Relaxed structures: Ir2Rh9Pt

In Ir2Rh9Pt, one Pt atom in 4 was replaced by Pd or Au. All runs used one cell of 48 atoms, in which the atoms and the lattice relaxed.

Ir2Rh9Pt (P4/mmm), relaxed in r2SCAN:
{"group": "P4/mmm", "cell": {"a": 3.817, "c": 11.466}, "sites": [["Ir", "2h", 0.5, 0.5, 0.332], ["Pt", "1c", 0.5, 0.5, 0], ["Rh", "1a", 0, 0, 0], ["Rh", "2e", 0, 0.5, 0.5], ["Rh", "2g", 0, 0, 0.335], ["Rh", "4i", 0, 0.5, 0.1699]]}

Ir2Rh9Pt (P4/mmm), relaxed in PBEsol:
{"group": "P4/mmm", "cell": {"a": 3.798, "c": 11.407}, "sites": [["Ir", "2h", 0.5, 0.5, 0.3321], ["Pt", "1c", 0.5, 0.5, 0], ["Rh", "1a", 0, 0, 0], ["Rh", "2e", 0, 0.5, 0.5], ["Rh", "2g", 0, 0, 0.3348], ["Rh", "4i", 0, 0.5, 0.1697]]}

Ir2Rh9Pt (P4/mmm), relaxed in r2SCAN+rVV10:
{"group": "P4/mmm", "cell": {"a": 3.805, "c": 11.429}, "sites": [["Ir", "2h", 0.5, 0.5, 0.332], ["Pt", "1c", 0.5, 0.5, 0], ["Rh", "1a", 0, 0, 0], ["Rh", "2e", 0, 0.5, 0.5], ["Rh", "2g", 0, 0, 0.335], ["Rh", "4i", 0, 0.5, 0.1698]]}

Pd substituting for Pt in Ir2Rh9Pt (P4/mmm), 1 in 4, relaxed in r2SCAN:
{"group": "I4/mmm", "cell": {"a": 7.631, "c": 22.932}, "sites": [["Ir", "4e", 0, 0, 0.1659], ["Ir", "4e", 0, 0, 0.3343], ["Ir", "8g", 0, 0.5, 0.166], ["Pd", "2b", 0, 0, 0.5], ["Pt", "2a", 0, 0, 0], ["Pt", "4c", 0, 0.5, 0], ["Rh", "8h", 0.2494, 0.2494, 0], ["Rh", "16m", 0.25, 0.25, 0.3325], ["Rh", "16n", 0, 0.25, 0.2501], ["Rh", "16n", 0, 0.2502, 0.415], ["Rh", "16n", 0, 0.2502, 0.085]]}

Pd substituting for Pt in Ir2Rh9Pt (P4/mmm), 1 in 4, relaxed in PBEsol:
{"group": "I4/mmm", "cell": {"a": 7.593, "c": 22.814}, "sites": [["Ir", "4e", 0, 0, 0.166], ["Ir", "4e", 0, 0, 0.3342], ["Ir", "8g", 0, 0.5, 0.1661], ["Pd", "2b", 0, 0, 0.5], ["Pt", "2a", 0, 0, 0], ["Pt", "4c", 0, 0.5, 0], ["Rh", "8h", 0.2496, 0.2496, 0], ["Rh", "16m", 0.25, 0.25, 0.3326], ["Rh", "16n", 0, 0.25, 0.2501], ["Rh", "16n", 0, 0.2501, 0.4152], ["Rh", "16n", 0, 0.2502, 0.0848]]}

Au substituting for Pt in Ir2Rh9Pt (P4/mmm), 1 in 4, relaxed in r2SCAN:
{"group": "I4/mmm", "cell": {"a": 7.638, "c": 22.975}, "sites": [["Au", "2b", 0, 0, 0.5], ["Ir", "4e", 0, 0, 0.166], ["Ir", "4e", 0, 0, 0.3342], ["Ir", "8g", 0, 0.5, 0.1663], ["Pt", "2a", 0, 0, 0], ["Pt", "4c", 0, 0.5, 0], ["Rh", "8h", 0.2472, 0.2472, 0], ["Rh", "16m", 0.2498, 0.2498, 0.1677], ["Rh", "16n", 0, 0.25, 0.2501], ["Rh", "16n", 0, 0.25, 0.0852], ["Rh", "16n", 0, 0.2519, 0.4143]]}

Au substituting for Pt in Ir2Rh9Pt (P4/mmm), 1 in 4, relaxed in PBEsol:
{"group": "I4/mmm", "cell": {"a": 7.599, "c": 22.856}, "sites": [["Au", "2b", 0, 0, 0.5], ["Ir", "4e", 0, 0, 0.1661], ["Ir", "4e", 0, 0, 0.3341], ["Ir", "8g", 0, 0.5, 0.1664], ["Pt", "2a", 0, 0, 0], ["Pt", "4c", 0, 0.5, 0], ["Rh", "8h", 0.2475, 0.2475, 0], ["Rh", "16m", 0.2498, 0.2498, 0.1675], ["Rh", "16n", 0, 0.25, 0.2501], ["Rh", "16n", 0, 0.25, 0.0851], ["Rh", "16n", 0, 0.2519, 0.4144]]}

Au substituting for Pt in Ir2Rh9Pt (P4/mmm), 1 in 4, relaxed in r2SCAN+rVV10:
{"group": "I4/mmm", "cell": {"a": 7.613, "c": 22.899}, "sites": [["Au", "2b", 0, 0, 0.5], ["Ir", "4e", 0, 0, 0.1661], ["Ir", "4e", 0, 0, 0.3342], ["Ir", "8g", 0, 0.5, 0.1663], ["Pt", "2a", 0, 0, 0], ["Pt", "4c", 0, 0.5, 0], ["Rh", "8h", 0.2473, 0.2473, 0], ["Rh", "16m", 0.2498, 0.2498, 0.1676], ["Rh", "16n", 0, 0.25, 0.2501], ["Rh", "16n", 0, 0.25, 0.0852], ["Rh", "16n", 0, 0.2519, 0.4144]]}
